Relaxed structures: ZrNiGe2

Films of ZrNiGe2 with (100) faces were cut to different thicknesses. Each has the bulk's composition, and bare surfaces. Indices refer to the conventional cell of the ordered crystal (Pmn21). The in-plane lattice was held at the bulk's, and all atoms relaxed.

ZrNiGe2 (Pmn21), relaxed in PBEsol (Quantum ESPRESSO):
{"group": "Pmn2_1", "cell": {"a": 3.902, "b": 5.959, "c": 5.429}, "sites": [["Ge", "2a", 0, 0.4053, 0.1317], ["Ge", "2a", 0, 0.8188, 0.3421], ["Ni", "2a", 0, 0.3637, 0.6781], ["Zr", "2a", 0, 0.8637, 0.8481]]}

The (100) surface of ZrNiGe2 (Pmn21), 3.9 Å film, relaxed in PBEsol (Quantum ESPRESSO):
8
Lattice="5.9595 0 0 0 5.4295 0 0 0 14.9516" pbc="T T F"
Ge 3.766 3.102 6.193
Ge 1.521 4.84 6.367
Ni 3.474 0.771 6.747
Zr 0.703 2.146 6.819
Zr 5.256 4.861 8.133
Ni 2.486 3.485 8.205
Ge 4.438 2.125 8.584
Ge 2.193 0.388 8.759

The (100) surface of ZrNiGe2 (Pmn21), 5.9 Å film, relaxed in PBEsol (Quantum ESPRESSO):
12
Lattice="5.9595 0 0 0 5.4295 0 0 0 16.9031" pbc="T T F"
Ge 1.454 4.806 6.292
Ge 3.678 3.246 6.351
Ni 3.566 0.643 6.675
Zr 0.696 2.163 6.751
Ge 2.072 0.614 8.452
Ge 4.558 1.938 8.452
Ni 2.331 3.634 8.452
Zr 5.321 4.674 8.452
Ni 3.566 0.643 10.228
Zr 0.696 2.163 10.152
Ge 3.678 3.246 10.552
Ge 1.454 4.806 10.611

The (100) surface of ZrNiGe2 (Pmn21), 7.8 Å film, relaxed in PBEsol (Quantum ESPRESSO):
16
Lattice="5.9595 0 0 0 5.4295 0 0 0 18.8547" pbc="T T F"
Ge 3.65 3.21 6.353
Ge 1.511 4.792 6.387
Ni 3.516 0.732 6.678
Zr 0.724 2.107 6.688
Zr 5.375 4.635 8.33
Ge 4.681 1.863 8.446
Ni 2.297 3.561 8.474
Ge 2.148 0.818 8.554
Ge 3.811 3.533 10.3
Ni 3.663 0.846 10.381
Ge 1.278 4.577 10.408
Zr 0.584 1.92 10.525
Ni 2.444 3.446 12.176
Zr 5.236 4.822 12.166
Ge 2.309 0.496 12.501
Ge 4.449 2.077 12.468
